Relaxed structures: MgZnO2

In MgZnO2, one Zn atom in 8 was replaced by Al, Cu or Ag. All runs used one cell of 32 atoms, in which the atoms and the lattice relaxed.

Al substituting for Zn in MgZnO2 (Pmc21), 1 in 8, relaxed in PBEsol:
32
Lattice="0 5.6075 5.1648 0 -5.6149 5.1728 6.5387 0.0037 -5.1688" pbc="T T T"
Mg 4.907 0.966 -2.603
O 3.267 -1.857 -0.605
O 4.906 0.909 -0.627
Mg 1.624 -0.963 -0.008
Mg 4.903 -0.966 0
Zn 3.291 1.881 -0.004
O 0 1.859 1.796
O 3.271 -3.749 1.981
O 1.617 -0.919 1.977
O 4.905 -0.918 1.983
O 3.268 1.862 1.977
O 4.922 4.692 1.973
Zn 0 -1.874 2.563
Zn 3.261 -1.863 2.573
Mg 1.632 0.962 2.565
Mg 4.903 0.962 2.575
Zn 3.278 3.748 2.569
O 1.633 0.905 4.542
O 0 3.722 4.539
O 1.48 -4.619 4.61
O 0 -2.032 4.634
O 3.271 -1.861 4.564
O 5.059 0.992 4.606
Al 0 -3.749 5.165
Mg 1.635 -0.97 5.169
Mg 4.915 -0.967 5.16
Zn 0 1.857 5.178
Zn 3.248 1.877 5.164
O 1.634 -0.922 7.152
O 0 1.859 7.162
Zn 0 -1.858 7.741
Mg 1.636 0.958 7.744

Cu substituting for Zn in MgZnO2 (Pmc21), 1 in 8, spin-polarized, relaxed in PBEsol:
32
Lattice="0 5.6441 5.1444 0 -5.6149 5.1128 6.5467 -0.0146 -5.1286" pbc="T T T"
Mg 4.908 0.96 -2.606
O 3.272 -1.886 -0.601
O 4.914 0.929 -0.62
Mg 1.63 -0.986 -0.012
Mg 4.898 -0.957 -0.015
Zn 3.272 1.864 -0.016
O 0 1.914 1.924
O 3.265 -3.741 1.952
O 1.628 -0.925 1.971
O 4.903 -0.908 1.966
O 3.282 1.889 1.968
O 4.918 4.705 1.987
Zn 3.273 -1.867 2.547
Mg 1.639 0.975 2.522
Zn 0 -1.875 2.572
Mg 4.91 0.974 2.572
Zn 3.274 3.763 2.563
O 1.651 -4.717 4.535
O 3.275 -1.871 4.527
O 1.633 0.944 4.509
O 0 3.748 4.528
O 0 -1.833 4.551
O 4.896 0.913 4.551
Cu 0 -3.723 5.105
Mg 4.917 -0.971 5.117
Mg 1.648 -0.943 5.113
Zn 0 1.874 5.12
Zn 3.275 1.879 5.112
O 1.643 -0.893 7.095
O 0 1.898 7.106
Zn 0 -1.83 7.663
Mg 1.637 0.989 7.7

Ag substituting for Zn in MgZnO2 (Pmc21), 1 in 8, spin-polarized, relaxed in PBEsol:
32
Lattice="0 5.6869 5.2069 0 -5.6443 5.1608 6.5586 -0.0213 -5.1838" pbc="T T T"
Mg 4.901 0.951 -2.569
O 3.296 -1.919 -0.622
O 4.913 0.951 -0.577
Mg 1.66 -1.018 -0.003
Mg 4.894 -0.947 -0.009
Zn 3.267 1.883 0.001
O 3.291 -3.754 1.957
O 1.656 -0.913 1.98
O 4.919 -0.927 1.97
O 3.268 1.912 1.98
O 4.902 4.752 2.003
O 0 1.927 2.16
Mg 4.907 0.973 2.541
Zn 0 -1.857 2.56
Zn 3.288 -1.881 2.579
Mg 1.658 0.972 2.615
Zn 3.271 3.785 2.602
O 1.803 -4.838 4.476
O 0 -1.665 4.511
O 4.755 0.827 4.499
O 3.263 -1.898 4.562
O 1.646 0.972 4.607
O 0 3.801 4.617
Ag 0 -3.76 5.123
Mg 4.899 -0.996 5.181
Mg 1.665 -0.926 5.175
Zn 0 1.908 5.167
Zn 3.292 1.904 5.185
O 1.639 -0.906 7.154
O 0 1.937 7.179
Mg 1.652 0.994 7.725
Zn 0 -1.818 7.787
